Relaxed structures from a DFT study of interstitial Ru in LiNbO3 (R3c)

They can include metastable forms and reference structures, such as a clean host or a free molecule. Learned potentials proposed many of the starting structures, and made any amorphous part.

A periodic cell (Li16Nb16O48Ru), relaxed in HSE06:
81
Lattice="-5.1376 -8.8986 0 -10.2753 0 0 -5.1376 -2.9662 -9.2559" pbc="T T T"
Nb -15.366 -5.847 -8.698
Li -10.22 -2.913 -8.733
Nb -17.96 -10.395 -8.566
Nb -12.802 -10.375 -8.498
Nb -10.261 -5.912 -8.542
O -14.353 -7.191 -7.753
O -9.291 -10.611 -7.684
O -17.31 -8.882 -7.702
O -9.258 -7.238 -7.699
O -6.707 -6.185 -7.715
O -11.903 -6.105 -7.702
O -14.757 -4.371 -7.685
O -14.436 -10.58 -7.566
O -12.161 -8.84 -7.635
O -9.63 -4.408 -7.609
O -11.816 -2.797 -7.622
O -6.676 -2.788 -7.621
Li -10.221 -8.886 -7.045
Li -15.391 -8.833 -7.019
Li -12.82 -4.455 -6.99
Li -7.673 -4.481 -7.029
Nb -12.936 -7.384 -6.312
Nb -7.707 -7.399 -6.27
Nb -5.091 -3.034 -6.255
Nb -10.29 -2.96 -6.137
O -13.988 -8.677 -5.482
O -10.937 -10.377 -5.404
O -8.777 -8.691 -5.421
O -11.263 -7.546 -5.37
O -13.499 -5.869 -5.373
O -8.313 -5.868 -5.376
O -16.12 -10.367 -5.302
O -16.397 -7.632 -5.337
O -11.261 -4.315 -5.312
O -6.105 -4.306 -5.349
O -13.762 -3.172 -5.335
O -8.643 -3.161 -5.296
Li -12.935 -10.334 -4.877
Li -7.785 -10.319 -4.678
Li -10.246 -5.942 -4.692
Li -15.402 -5.961 -4.626
Nb -10.521 -8.921 -4.122
Nb -15.454 -8.908 -3.913
Nb -12.81 -4.474 -3.895
Nb -7.67 -4.448 -3.929
O -12.365 -9.056 -3.498
O -7.022 -2.927 -3.052
O -4.19 -1.462 -3.074
O -6.84 -9.102 -3.045
O -9.58 -7.455 -3.027
O -14.834 -7.38 -3.039
O -11.828 -5.803 -3.022
O -6.687 -5.744 -3.02
O -9.307 -4.714 -3.046
O -4.179 -4.704 -3.037
O -12.196 -2.967 -3.001
O -9.369 -1.33 -3.036
Li -12.935 -7.39 -2.457
Li -7.64 -7.391 -2.441
Li -5.122 -3.091 -2.345
Li -10.243 -2.96 -2.331
Ru -10.16 -9.028 -1.782
Nb -7.583 -1.324 -1.822
Nb -2.673 -1.489 -1.665
Nb -10.191 -5.958 -1.633
Nb -5.112 -5.929 -1.578
O -13.389 -8.796 -0.816
O -10.852 -4.46 -0.76
O -8.674 -2.663 -0.769
O -11.125 -7.41 -0.727
O -6.086 -7.232 -0.681
O -13.723 -6.144 -0.738
O -8.597 -6.14 -0.707
O -5.759 -4.399 -0.738
O -3.553 -2.822 -0.72
O -11.241 -1.707 -0.728
O -5.944 -1.653 -0.742
O -8.245 -8.846 -0.558
Li -15.395 -8.914 -0.101
Li -7.712 -4.329 -0.085
Li -12.781 -4.432 -0.018

A periodic cell (Li16Nb16O48Ru, charge +1, net moment 1 μB), relaxed in HSE06:
81
Lattice="-5.1376 -8.8986 0 -10.2753 0 0 -5.1376 -2.9662 -9.2559" pbc="T T T"
Nb -17.916 -10.383 -8.848
Nb -12.877 -10.366 -8.558
Nb -10.337 -5.899 -8.566
Nb -15.424 -5.907 -8.547
O -14.492 -10.561 -7.662
O -9.32 -10.525 -7.656
O -17.44 -8.915 -7.67
O -14.41 -7.243 -7.657
O -6.795 -6.159 -7.666
O -11.958 -6.141 -7.694
O -9.686 -4.4 -7.669
O -6.713 -2.774 -7.696
O -11.899 -2.72 -7.67
O -12.134 -8.877 -7.635
O -9.392 -7.303 -7.642
O -14.814 -4.404 -7.606
Li -15.465 -8.867 -7.002
Li -12.863 -4.417 -7.012
Li -7.695 -4.442 -6.97
Ru -10.274 -8.949 -6.595
Li -17.952 -10.371 -6.331
Nb -12.907 -7.393 -6.253
Nb -7.716 -7.421 -6.338
Nb -10.308 -2.956 -6.252
Nb -5.146 -2.867 -6.307
O -16.173 -10.344 -5.376
O -13.867 -8.707 -5.364
O -16.391 -7.648 -5.368
O -13.493 -5.881 -5.361
O -11.325 -4.255 -5.377
O -8.699 -3.146 -5.355
O -13.786 -3.036 -5.36
O -11.068 -10.32 -5.282
O -8.661 -8.915 -5.287
O -11.19 -7.562 -5.344
O -8.361 -5.864 -5.329
O -6.163 -4.189 -5.348
Li -10.26 -5.876 -4.674
Li -5.165 -5.902 -4.696
Li -12.945 -10.373 -4.623
Li -2.652 -1.462 -4.224
Nb -7.701 -4.492 -4.039
Nb -15.479 -8.866 -3.937
Nb -10.286 -8.879 -3.857
Nb -12.86 -4.414 -3.926
O -14.825 -7.361 -3.074
O -11.861 -5.716 -3.051
O -6.713 -5.742 -3.058
O -4.226 -4.641 -3.086
O -9.307 -1.282 -3.071
O -6.802 -9.12 -2.993
O -11.931 -9.049 -2.991
O -9.619 -7.361 -3.025
O -9.369 -4.632 -3.02
O -12.253 -2.902 -2.995
O -7.145 -2.898 -3.03
O -4.189 -1.305 -2.931
Li -12.887 -7.36 -2.523
Li -7.701 -7.41 -2.356
Li -5.203 -2.978 -2.377
Li -10.288 -2.92 -2.373
Nb -10.209 -5.818 -1.678
Nb -7.725 -1.527 -1.678
Nb -5.195 -5.905 -1.638
Nb -2.598 -1.486 -1.523
O -11.25 -7.214 -0.751
O -13.783 -6.116 -0.804
O -5.798 -4.382 -0.76
O -13.532 -8.859 -0.748
O -8.364 -8.843 -0.683
O -6.158 -7.219 -0.748
O -8.634 -6.107 -0.703
O -10.925 -4.401 -0.705
O -8.756 -2.759 -0.713
O -3.573 -2.808 -0.653
O -11.228 -1.675 -0.674
O -6.112 -1.701 -0.707
Li -5.16 -8.859 -0.062
Li -12.842 -4.453 -0.066
Li -7.724 -4.388 -0.067
Li -10.277 -8.898 -0.049

A periodic cell (Li16Nb16O48Ru, charge +5, net moment 3 μB), relaxed in DD-RSH-CAM:
81
Lattice="-5.1376 -8.8986 0 -10.2753 0 0 -5.1376 -2.9662 -9.2559" pbc="T T T"
Nb -10.33 -6.053 -8.571
Nb -18.037 -10.34 -8.547
Nb -12.92 -10.317 -8.548
Nb -15.381 -5.89 -8.44
O -9.377 -10.611 -7.674
O -17.414 -8.844 -7.664
O -9.646 -4.439 -7.674
O -11.86 -2.779 -7.709
O -14.516 -10.558 -7.618
O -12.276 -8.831 -7.623
O -14.426 -7.218 -7.575
O -9.32 -7.236 -7.598
O -11.921 -6.166 -7.608
O -6.784 -6.154 -7.581
O -6.739 -2.724 -7.62
O -14.807 -4.404 -7.541
Li -15.487 -8.883 -7.045
Li -10.296 -8.924 -7.046
Li -12.867 -4.409 -7.035
Li -7.697 -4.441 -6.944
Nb -10.286 -3.126 -6.5
Nb -12.854 -7.412 -6.275
Nb -7.653 -7.33 -6.264
Nb -5.292 -2.873 -6.28
O -16.299 -10.396 -5.255
O -10.934 -10.288 -5.344
O -8.59 -8.886 -5.28
O -13.887 -8.711 -5.311
O -16.378 -7.655 -5.324
O -11.227 -7.634 -5.326
O -13.483 -5.857 -5.344
O -8.344 -5.926 -5.306
O -11.319 -4.191 -5.347
O -6.219 -4.175 -5.332
O -8.82 -3.164 -5.307
O -13.755 -2.936 -5.274
Li -10.264 -5.876 -4.668
Li -5.259 -5.867 -4.663
Li -7.735 -1.545 -4.686
Ru -2.588 -1.461 -4.421
Nb -15.296 -8.84 -3.956
Nb -12.932 -4.587 -3.969
Li -10.301 -2.991 -3.976
Nb -10.412 -8.776 -3.929
Nb -7.741 -4.414 -3.884
O -12.227 -2.832 -3.152
O -6.865 -9.173 -3.135
O -4.073 -1.299 -3.126
O -11.919 -9.113 -2.991
O -14.84 -7.39 -2.979
O -9.706 -7.35 -3.024
O -11.881 -5.691 -3.002
O -6.734 -5.7 -3.013
O -4.231 -4.659 -3.038
O -9.418 -4.572 -3.03
O -7.154 -2.893 -3.018
O -9.392 -1.354 -3.032
Li -7.762 -7.372 -2.386
Li -5.19 -2.965 -2.412
Li -12.862 -7.402 -2.209
Li -10.255 -2.928 -1.868
Nb -10.314 -5.871 -1.565
Nb -5.195 -5.941 -1.58
Nb -7.728 -1.484 -1.552
Nb -2.601 -1.47 -1.448
O -8.39 -8.854 -0.674
O -13.481 -8.849 -0.738
O -11.339 -7.163 -0.735
O -6.216 -7.207 -0.71
O -13.853 -6.157 -0.706
O -8.689 -6.141 -0.685
O -10.899 -4.364 -0.663
O -5.799 -4.398 -0.679
O -3.588 -2.8 -0.688
O -6.117 -1.722 -0.701
O -8.764 -2.749 -0.622
O -11.25 -1.678 -0.631
Li -10.394 -8.865 -0.223
Li -5.139 -8.833 -0.057
Li -12.831 -4.481 -0.051
Li -7.766 -4.439 -0.097

A periodic cell (Li16Nb16O48Ru, charge +4, net moment 2 μB), relaxed in DD-RSH-CAM:
81
Lattice="-5.1376 -8.8986 0 -10.2753 0 0 -5.1376 -2.9662 -9.2559" pbc="T T T"
Nb -10.337 -6.031 -8.572
Nb -18.038 -10.339 -8.547
Nb -12.898 -10.335 -8.534
Nb -15.418 -5.901 -8.435
O -9.377 -10.611 -7.675
O -17.415 -8.848 -7.66
O -9.652 -4.425 -7.675
O -11.866 -2.777 -7.705
O -14.518 -10.553 -7.621
O -12.27 -8.832 -7.627
O -14.425 -7.222 -7.583
O -9.316 -7.22 -7.619
O -11.921 -6.158 -7.616
O -6.786 -6.162 -7.59
O -14.821 -4.406 -7.561
O -6.744 -2.727 -7.634
Li -15.49 -8.874 -7.024
Li -10.29 -8.919 -7.017
Li -12.886 -4.406 -7.018
Li -7.69 -4.458 -6.946
Nb -10.286 -3.101 -6.488
Nb -12.874 -7.419 -6.268
Nb -7.702 -7.377 -6.221
Nb -5.242 -2.889 -6.244
O -10.946 -10.295 -5.35
O -8.654 -8.81 -5.312
O -13.89 -8.706 -5.311
O -16.378 -7.655 -5.331
O -11.234 -7.628 -5.327
O -13.483 -5.867 -5.344
O -8.35 -5.913 -5.312
O -11.315 -4.192 -5.347
O -6.228 -4.188 -5.337
O -8.814 -3.161 -5.304
O -13.803 -3.028 -5.305
O -16.256 -10.406 -5.249
Li -10.276 -5.874 -4.671
Li -5.253 -5.878 -4.676
Li -7.735 -1.531 -4.678
Ru -2.557 -1.488 -4.406
Nb -12.93 -4.568 -3.965
Li -10.293 -2.993 -3.972
Nb -15.33 -8.84 -3.937
Nb -10.39 -8.777 -3.948
Nb -7.735 -4.418 -3.892
O -6.838 -9.133 -3.1
O -12.201 -2.866 -3.121
O -4.059 -1.306 -3.144
O -11.902 -9.123 -3.002
O -14.832 -7.383 -2.981
O -9.706 -7.348 -3.026
O -11.882 -5.698 -3.013
O -6.735 -5.706 -3.015
O -4.232 -4.66 -3.034
O -9.416 -4.572 -3.036
O -7.146 -2.9 -3.021
O -9.374 -1.349 -3.033
Li -7.757 -7.378 -2.382
Li -5.182 -2.95 -2.405
Li -12.853 -7.407 -2.224
Li -10.269 -2.925 -1.867
Nb -10.308 -5.875 -1.569
Nb -5.191 -5.933 -1.581
Nb -7.734 -1.486 -1.558
Nb -2.592 -1.461 -1.467
O -13.483 -8.846 -0.742
O -8.387 -8.849 -0.685
O -11.339 -7.166 -0.736
O -6.209 -7.201 -0.708
O -13.851 -6.149 -0.703
O -8.692 -6.139 -0.696
O -10.903 -4.365 -0.669
O -5.798 -4.393 -0.686
O -3.589 -2.784 -0.703
O -6.114 -1.714 -0.708
O -8.76 -2.747 -0.638
O -11.247 -1.677 -0.632
Li -10.385 -8.863 -0.222
Li -7.774 -4.436 -0.083
Li -5.139 -8.841 -0.034
Li -12.836 -4.462 -0.029

A periodic cell (Li16Nb16O48Ru, charge +3, net moment 1 μB), relaxed in DD-RSH-CAM:
81
Lattice="-5.1376 -8.8986 0 -10.2753 0 0 -5.1376 -2.9662 -9.2559" pbc="T T T"
Nb -17.893 -10.322 -8.8
Nb -12.869 -10.393 -8.554
Nb -15.397 -5.9 -8.576
Nb -10.351 -5.915 -8.555
O -14.464 -10.591 -7.651
O -17.42 -8.896 -7.672
O -9.361 -7.273 -7.667
O -14.407 -7.228 -7.658
O -11.959 -6.155 -7.688
O -6.783 -6.186 -7.673
O -9.739 -4.393 -7.671
O -6.69 -2.758 -7.685
O -9.33 -10.498 -7.618
O -12.125 -8.884 -7.623
O -14.811 -4.413 -7.627
O -11.913 -2.682 -7.648
Li -15.439 -8.916 -6.99
Li -12.819 -4.407 -7.011
Li -7.745 -4.389 -6.993
Ru -10.277 -8.941 -6.711
Li -17.944 -10.376 -6.295
Nb -12.964 -7.369 -6.259
Nb -7.67 -7.314 -6.302
Nb -5.145 -2.98 -6.263
Nb -10.31 -2.965 -6.24
O -16.151 -10.339 -5.381
O -10.965 -10.318 -5.359
O -8.747 -8.806 -5.443
O -13.903 -8.681 -5.363
O -11.188 -7.657 -5.437
O -8.351 -5.893 -5.369
O -11.335 -4.235 -5.363
O -6.172 -4.224 -5.355
O -13.795 -3.071 -5.359
O -16.424 -7.644 -5.349
O -13.474 -5.885 -5.337
O -8.699 -3.186 -5.344
Li -12.925 -10.353 -4.685
Li -10.295 -5.901 -4.709
Li -5.148 -5.908 -4.585
Li -2.64 -1.477 -4.188
Nb -15.465 -8.897 -3.911
Nb -12.847 -4.419 -3.9
Nb -7.709 -4.404 -3.935
Nb -10.316 -8.886 -3.822
O -14.859 -7.373 -3.064
O -6.718 -5.705 -3.053
O -4.211 -4.668 -3.073
O -11.946 -9.08 -3.005
O -6.803 -9.143 -3.009
O -9.659 -7.374 -3.036
O -11.85 -5.711 -3.046
O -9.355 -4.679 -3.035
O -12.272 -2.902 -2.981
O -7.137 -2.903 -3.038
O -9.3 -1.281 -3.049
O -4.169 -1.276 -2.973
Li -12.911 -7.339 -2.522
Li -7.693 -7.417 -2.361
Li -10.299 -2.923 -2.395
Li -5.164 -2.977 -2.332
Nb -5.198 -5.903 -1.629
Nb -10.225 -5.835 -1.643
Nb -7.754 -1.465 -1.606
Nb -2.586 -1.48 -1.517
O -11.283 -7.226 -0.762
O -13.808 -6.142 -0.777
O -5.775 -4.378 -0.752
O -13.532 -8.864 -0.708
O -8.338 -8.84 -0.677
O -6.181 -7.192 -0.743
O -8.674 -6.125 -0.695
O -10.908 -4.403 -0.711
O -8.766 -2.768 -0.714
O -3.604 -2.757 -0.671
O -6.146 -1.701 -0.715
O -11.238 -1.696 -0.649
Li -5.179 -8.821 -0.053
Li -7.699 -4.41 -0.067
Li -2.607 -4.417 -0.087
Li -5.119 -0.017 -0.023

A periodic cell (Li16Nb16O48Ru, charge +2), relaxed in DD-RSH-CAM:
81
Lattice="-5.1376 -8.8986 0 -10.2753 0 0 -5.1376 -2.9662 -9.2559" pbc="T T T"
Nb -17.895 -10.334 -8.812
Nb -12.868 -10.371 -8.551
Nb -15.417 -5.905 -8.545
Nb -10.338 -5.927 -8.547
O -14.473 -10.597 -7.661
O -17.43 -8.906 -7.677
O -14.412 -7.221 -7.659
O -11.958 -6.155 -7.69
O -6.793 -6.21 -7.671
O -9.726 -4.407 -7.669
O -6.702 -2.765 -7.7
O -11.904 -2.691 -7.66
O -9.317 -10.562 -7.64
O -12.179 -8.874 -7.632
O -9.374 -7.283 -7.636
O -14.833 -4.423 -7.615
Li -15.436 -8.887 -6.993
Li -12.856 -4.419 -7.003
Li -7.696 -4.424 -6.987
Ru -10.29 -8.945 -6.62
Li -17.945 -10.391 -6.297
Nb -7.708 -7.379 -6.272
Nb -10.309 -2.962 -6.254
Nb -5.147 -2.869 -6.297
Nb -12.913 -7.379 -6.25
O -16.142 -10.339 -5.388
O -8.643 -8.862 -5.359
O -13.886 -8.678 -5.363
O -16.403 -7.642 -5.365
O -13.483 -5.873 -5.361
O -8.353 -5.924 -5.364
O -11.343 -4.228 -5.373
O -6.198 -4.206 -5.373
O -13.815 -3.05 -5.362
O -11.042 -10.332 -5.294
O -11.211 -7.584 -5.347
O -8.711 -3.187 -5.342
Li -12.952 -10.349 -4.651
Li -10.29 -5.875 -4.676
Li -5.149 -5.89 -4.66
Li -2.646 -1.452 -4.19
Nb -7.659 -4.401 -3.978
Nb -15.461 -8.883 -3.922
Nb -10.311 -8.877 -3.856
Nb -12.859 -4.413 -3.918
O -14.845 -7.37 -3.065
O -11.858 -5.699 -3.055
O -6.709 -5.711 -3.06
O -9.342 -4.691 -3.055
O -4.217 -4.658 -3.077
O -9.289 -1.275 -3.067
O -11.926 -9.083 -2.993
O -6.786 -9.137 -3.005
O -9.657 -7.375 -3.026
O -12.277 -2.898 -2.998
O -7.133 -2.91 -3.033
O -4.167 -1.27 -2.968
Li -12.885 -7.349 -2.529
Li -7.705 -7.419 -2.356
Li -10.295 -2.922 -2.389
Li -5.159 -2.959 -2.338
Nb -10.21 -5.821 -1.672
Nb -5.197 -5.902 -1.635
Nb -7.747 -1.477 -1.608
Nb -2.596 -1.48 -1.521
O -11.287 -7.219 -0.768
O -13.809 -6.138 -0.778
O -13.53 -8.864 -0.721
O -8.344 -8.843 -0.691
O -6.181 -7.193 -0.749
O -8.67 -6.125 -0.704
O -10.904 -4.404 -0.726
O -5.776 -4.384 -0.749
O -8.765 -2.762 -0.721
O -3.602 -2.771 -0.665
O -11.247 -1.696 -0.661
O -6.141 -1.708 -0.711
Li -5.181 -8.843 -0.055
Li -2.584 -4.424 -0.069
Li -10.259 -8.905 -0.044
Li -7.719 -4.401 -0.05

A periodic cell (Li16Nb16O48Ru, charge +1, net moment 1 μB), relaxed in DD-RSH-CAM:
81
Lattice="-5.1376 -8.8986 0 -10.2753 0 0 -5.1376 -2.9662 -9.2559" pbc="T T T"
Nb -17.96 -10.399 -8.83
Nb -15.41 -5.938 -8.597
Nb -10.341 -5.908 -8.554
Nb -12.861 -10.365 -8.546
O -14.469 -10.586 -7.657
O -14.404 -7.221 -7.655
O -6.792 -6.181 -7.655
O -11.956 -6.141 -7.689
O -9.724 -4.392 -7.671
O -6.708 -2.758 -7.69
O -11.897 -2.693 -7.65
O -9.307 -10.52 -7.623
O -17.449 -8.884 -7.647
O -12.174 -8.861 -7.636
O -9.375 -7.25 -7.637
O -14.856 -4.404 -7.6
Li -15.463 -8.882 -7.024
Li -12.874 -4.42 -7.007
Li -7.705 -4.445 -6.99
Ru -10.284 -8.904 -6.608
Li -17.952 -10.346 -6.304
Nb -7.672 -7.404 -6.339
Nb -10.316 -2.957 -6.252
Nb -5.125 -2.946 -6.308
Nb -12.916 -7.382 -6.248
O -16.148 -10.338 -5.383
O -13.873 -8.682 -5.359
O -16.388 -7.643 -5.364
O -13.489 -5.872 -5.358
O -8.333 -5.9 -5.352
O -11.328 -4.237 -5.363
O -8.708 -3.181 -5.354
O -13.778 -3.064 -5.367
O -11.011 -10.332 -5.317
O -8.659 -8.845 -5.318
O -11.219 -7.553 -5.336
O -6.163 -4.177 -5.321
Li -12.921 -10.386 -4.663
Li -10.285 -5.892 -4.678
Li -5.152 -5.899 -4.65
Li -2.647 -1.46 -4.194
Nb -7.715 -4.493 -4.026
Nb -15.468 -8.876 -3.923
Nb -10.293 -8.892 -3.895
Nb -12.859 -4.414 -3.917
O -14.84 -7.367 -3.061
O -6.704 -5.723 -3.052
O -4.218 -4.654 -3.075
O -9.307 -1.267 -3.068
O -11.921 -9.08 -3.011
O -6.793 -9.13 -3.006
O -9.671 -7.381 -3.015
O -11.869 -5.702 -3.045
O -9.369 -4.672 -3.021
O -12.273 -2.902 -2.995
O -7.182 -2.907 -2.993
O -4.165 -1.282 -2.97
Li -12.885 -7.381 -2.511
Li -7.716 -7.42 -2.352
Li -5.199 -2.975 -2.386
Li -10.291 -2.938 -2.372
Nb -10.21 -5.844 -1.68
Nb -7.693 -1.532 -1.691
Nb -5.202 -5.9 -1.631
Nb -2.61 -1.479 -1.522
O -13.815 -6.122 -0.776
O -13.507 -8.842 -0.738
O -8.351 -8.841 -0.687
O -11.291 -7.173 -0.716
O -6.173 -7.201 -0.741
O -8.657 -6.132 -0.71
O -10.896 -4.385 -0.7
O -5.784 -4.384 -0.745
O -3.59 -2.778 -0.658
O -8.763 -2.712 -0.685
O -11.255 -1.683 -0.67
O -6.115 -1.704 -0.719
Li -5.174 -8.881 -0.072
Li -12.837 -4.456 -0.065
Li -7.723 -4.393 -0.062
Li -10.275 -8.87 -0.036

A periodic cell (Li16Nb16O48Ru), relaxed in DD-RSH-CAM:
81
Lattice="-5.1376 -8.8986 0 -10.2753 0 0 -5.1376 -2.9662 -9.2559" pbc="T T T"
Li -17.916 -7.388 -9.244
Nb -15.343 -5.86 -8.687
Li -10.236 -2.89 -8.7
Nb -17.96 -10.388 -8.573
Nb -12.797 -10.372 -8.512
Nb -10.263 -5.905 -8.548
O -9.278 -10.629 -7.69
O -17.338 -8.877 -7.712
O -14.333 -7.183 -7.748
O -9.246 -7.209 -7.693
O -6.682 -6.192 -7.718
O -11.88 -6.128 -7.693
O -14.774 -4.375 -7.685
O -14.425 -10.604 -7.592
O -12.181 -8.855 -7.634
O -9.654 -4.393 -7.624
O -11.801 -2.772 -7.631
O -6.672 -2.769 -7.628
Li -10.223 -8.874 -7.032
Li -15.391 -8.837 -7.013
Li -7.676 -4.489 -7.035
Li -12.808 -4.45 -6.997
Nb -12.932 -7.387 -6.303
Nb -7.714 -7.4 -6.267
Nb -5.091 -3.038 -6.261
Nb -10.287 -2.959 -6.135
O -13.988 -8.657 -5.484
O -10.891 -10.382 -5.395
O -8.777 -8.672 -5.411
O -11.27 -7.583 -5.357
O -13.475 -5.875 -5.374
O -8.299 -5.871 -5.382
O -6.119 -4.284 -5.352
O -16.091 -10.364 -5.307
O -16.407 -7.651 -5.347
O -11.266 -4.293 -5.313
O -13.772 -3.192 -5.342
O -8.654 -3.166 -5.292
Li -12.935 -10.339 -4.888
Li -7.79 -10.319 -4.668
Li -10.258 -5.947 -4.698
Li -15.397 -5.958 -4.624
Nb -10.522 -8.934 -4.096
Nb -15.463 -8.904 -3.912
Nb -12.812 -4.466 -3.896
Nb -7.67 -4.454 -3.927
O -12.362 -9.123 -3.532
O -6.828 -9.106 -3.053
O -9.628 -7.475 -3.003
O -14.835 -7.378 -3.045
O -11.83 -5.781 -3.032
O -6.683 -5.738 -3.028
O -9.296 -4.745 -3.045
O -4.171 -4.705 -3.038
O -12.209 -2.963 -3.011
O -7.05 -2.946 -3.043
O -4.173 -1.437 -3.032
O -9.382 -1.306 -3.027
Li -12.94 -7.394 -2.484
Li -7.664 -7.391 -2.448
Li -5.116 -3.076 -2.348
Li -10.224 -2.929 -2.303
Ru -10.217 -9.03 -1.757
Nb -7.58 -1.314 -1.828
Nb -10.199 -5.949 -1.632
Nb -5.107 -5.927 -1.585
Nb -2.641 -1.499 -1.649
O -13.377 -8.799 -0.829
O -10.842 -4.467 -0.753
O -8.692 -2.667 -0.754
O -11.155 -7.377 -0.735
O -6.09 -7.208 -0.681
O -13.745 -6.157 -0.734
O -8.615 -6.163 -0.711
O -5.726 -4.399 -0.739
O -3.536 -2.798 -0.697
O -11.231 -1.732 -0.75
O -5.969 -1.688 -0.744
O -8.208 -8.848 -0.612
Li -15.404 -8.91 -0.111
Li -7.71 -4.317 -0.085

A periodic cell (Li16Nb16O48Ru, charge +1, net moment 1 μB), relaxed in DD-RSH-CAM:
81
Lattice="-5.1376 -8.8986 0 -10.2753 0 0 -5.1376 -2.9662 -9.2559" pbc="T T T"
Nb -17.916 -10.384 -8.835
Nb -12.868 -10.374 -8.55
Nb -10.338 -5.907 -8.556
Nb -15.421 -5.889 -8.546
O -14.476 -10.584 -7.662
O -17.442 -8.938 -7.681
O -14.41 -7.213 -7.657
O -11.949 -6.151 -7.692
O -6.777 -6.141 -7.695
O -9.719 -4.398 -7.668
O -6.707 -2.76 -7.691
O -11.895 -2.708 -7.663
O -9.312 -10.555 -7.649
O -12.18 -8.867 -7.649
O -9.375 -7.266 -7.633
O -14.812 -4.399 -7.62
Li -15.454 -8.869 -7.006
Li -12.856 -4.417 -7.014
Li -7.704 -4.438 -6.967
Ru -10.285 -8.945 -6.617
Li -17.961 -10.365 -6.316
Nb -12.911 -7.387 -6.252
Nb -7.692 -7.423 -6.344
Nb -5.141 -2.884 -6.292
Nb -10.311 -2.951 -6.247
O -16.159 -10.339 -5.384
O -13.875 -8.683 -5.364
O -16.392 -7.655 -5.357
O -13.475 -5.878 -5.36
O -11.333 -4.233 -5.366
O -6.155 -4.188 -5.358
O -13.797 -3.056 -5.359
O -11.041 -10.332 -5.296
O -8.699 -8.915 -5.288
O -11.208 -7.573 -5.345
O -8.343 -5.814 -5.303
O -8.716 -3.145 -5.349
Li -10.264 -5.883 -4.684
Li -5.156 -5.905 -4.68
Li -12.935 -10.373 -4.63
Li -2.661 -1.459 -4.207
Nb -7.717 -4.501 -4.039
Nb -15.481 -8.865 -3.931
Nb -10.272 -8.875 -3.861
Nb -12.858 -4.42 -3.92
O -14.844 -7.364 -3.064
O -4.215 -4.659 -3.078
O -9.309 -1.262 -3.075
O -11.917 -9.08 -3.009
O -6.796 -9.134 -2.998
O -9.642 -7.362 -3.022
O -11.861 -5.702 -3.045
O -6.703 -5.711 -3.044
O -9.36 -4.656 -3.016
O -12.273 -2.906 -2.996
O -7.162 -2.894 -3.043
O -4.173 -1.284 -2.934
Li -12.884 -7.38 -2.528
Li -7.703 -7.412 -2.359
Li -5.205 -2.975 -2.385
Li -10.285 -2.92 -2.383
Nb -10.215 -5.824 -1.664
Nb -7.718 -1.533 -1.684
Nb -5.193 -5.904 -1.632
Nb -2.597 -1.486 -1.521
O -13.506 -8.865 -0.75
O -11.27 -7.216 -0.766
O -13.801 -6.135 -0.787
O -8.342 -8.848 -0.683
O -6.171 -7.2 -0.744
O -8.661 -6.128 -0.702
O -10.904 -4.407 -0.708
O -5.772 -4.387 -0.747
O -8.759 -2.75 -0.728
O -11.233 -1.687 -0.682
O -6.124 -1.721 -0.718
O -3.58 -2.783 -0.65
Li -10.27 -8.904 -0.057
Li -5.153 -8.857 -0.071
Li -12.844 -4.448 -0.073
Li -7.724 -4.395 -0.066

A periodic cell (Li16Nb16O48Ru, charge +6, net moment 2 μB), relaxed in HSE06:
81
Lattice="-5.1376 -8.8986 0 -10.2753 0 0 -5.1376 -2.9662 -9.2559" pbc="T T T"
Li -17.906 -7.401 -9.129
Li -10.259 -2.913 -8.825
Nb -17.949 -10.373 -8.514
Nb -15.326 -5.952 -8.536
Nb -10.197 -5.874 -8.528
Nb -12.783 -10.393 -8.396
O -9.28 -10.614 -7.661
O -17.3 -8.851 -7.675
O -14.326 -7.239 -7.655
O -9.206 -7.182 -7.672
O -6.693 -6.162 -7.677
O -11.873 -6.13 -7.667
O -14.429 -10.57 -7.586
O -12.112 -8.866 -7.629
O -14.708 -4.404 -7.635
O -9.617 -4.373 -7.613
O -11.768 -2.769 -7.573
O -6.666 -2.847 -7.641
Li -10.13 -8.878 -7.152
Li -15.38 -8.834 -7.076
Li -7.699 -4.506 -7.085
Li -12.777 -4.433 -7.054
Nb -12.691 -7.31 -6.298
Nb -5.069 -3.106 -6.272
Nb -7.626 -7.373 -6.238
Nb -10.339 -2.901 -6.161
O -10.893 -10.378 -5.385
O -8.66 -8.728 -5.411
O -8.264 -5.854 -5.37
O -13.744 -8.693 -5.329
O -16.279 -7.622 -5.341
O -11.129 -7.576 -5.328
O -13.391 -5.867 -5.334
O -11.222 -4.264 -5.27
O -6.06 -4.305 -5.275
O -13.737 -3.196 -5.311
O -8.597 -3.102 -5.298
O -16.042 -10.319 -5.221
Li -15.312 -5.95 -4.791
Li -17.961 -10.363 -4.737
Li -10.176 -5.915 -4.747
Li -12.784 -10.345 -4.627
Nb -10.242 -9.071 -4.203
Nb -15.133 -8.808 -4.065
Nb -12.813 -4.44 -3.969
Nb -7.792 -4.276 -4.049
O -11.726 -9.084 -3.021
O -6.878 -8.816 -2.953
O -9.341 -7.419 -2.98
O -14.758 -7.32 -3.037
O -11.787 -5.769 -3.017
O -9.283 -4.69 -3.023
O -4.181 -4.679 -3.037
O -12.177 -2.884 -3.035
O -7.033 -2.942 -3.017
O -9.186 -1.226 -3.024
O -4.08 -1.25 -3.036
O -6.874 -5.962 -2.95
Li -12.767 -7.503 -2.379
Li -5.148 -2.945 -2.389
Li -10.15 -2.898 -2.33
Ru -7.623 -7.374 -2.161
Li -10.238 -8.958 -1.662
Nb -10.384 -5.888 -1.666
Nb -4.929 -5.826 -1.598
Nb -2.487 -1.63 -1.635
Nb -7.652 -1.461 -1.58
O -8.303 -8.767 -0.829
O -6.142 -7.25 -0.819
O -8.517 -6.269 -0.825
O -13.387 -8.819 -0.726
O -11.121 -7.321 -0.738
O -13.677 -6.106 -0.677
O -10.83 -4.43 -0.681
O -5.71 -4.401 -0.735
O -8.658 -2.764 -0.716
O -3.508 -2.784 -0.684
O -11.16 -1.69 -0.736
O -5.965 -1.603 -0.725
Li -15.335 -8.913 -0.115
Li -7.619 -4.407 -0.109
